Relaxed structures: Li2SbNbO6

One point defect at a time was put into Li2SbNbO6: Nb vacancy; Nb-on-Sb antisite. The perfect cell has 40 atoms. Its lattice was held, and the atoms relaxed.

A neutral Nb vacancy in Li2SbNbO6 (R3), 40-atom cell, spin-polarized, relaxed in PBEsol (VASP):
{"group": "R3", "cell": {"a": 10.274, "c": 13.687}, "sites": [["Li", "3a", 0, 0, 0.22], ["Li", "3a", 0, 0, 0.6907], ["Li", "9b", 0.0015, 0.5021, 0.7235], ["Li", "9b", 0.0092, 0.5028, 0.2203], ["Nb", "9b", 0.1624, 0.3335, 0.8398], ["O", "9b", 0.0008, 0.3151, 0.2618], ["O", "9b", 0.018, 0.177, 0.4371], ["O", "9b", 0.0181, 0.6686, 0.4325], ["O", "9b", 0.0241, 0.8496, 0.9301], ["O", "9b", 0.1446, 0.4687, 0.4343], ["O", "9b", 0.1593, 0.6782, 0.9322], ["O", "9b", 0.1615, 0.0183, 0.0961], ["O", "9b", 0.1674, 0.1652, 0.6174], ["Sb", "3a", 0, 0, 0.0043], ["Sb", "9b", 0.0115, 0.5066, 0.0095]]}

A neutral Nb-on-Sb antisite in Li2SbNbO6 (R3), 40-atom cell, relaxed in PBEsol (VASP):
{"group": "R3", "cell": {"a": 10.274, "c": 13.687}, "sites": [["Li", "3a", 0, 0, 0.2226], ["Li", "3a", 0, 0, 0.721], ["Li", "9b", 0.0006, 0.5001, 0.2262], ["Li", "9b", 0.0015, 0.5005, 0.7183], ["Nb", "3a", 0, 0, 0.507], ["Nb", "3a", 0, 0, 0.9982], ["Nb", "9b", 0.1685, 0.3403, 0.8376], ["O", "9b", 0.0224, 0.8512, 0.9336], ["O", "9b", 0.0224, 0.6704, 0.4321], ["O", "9b", 0.0226, 0.1716, 0.4334], ["O", "9b", 0.0228, 0.3472, 0.9351], ["O", "9b", 0.1491, 0.4776, 0.4342], ["O", "9b", 0.15, 0.6722, 0.9327], ["O", "9b", 0.1605, 0.1441, 0.5997], ["O", "9b", 0.1606, 0.0171, 0.1008], ["Sb", "9b", 0.1661, 0.3337, 0.3417]]}
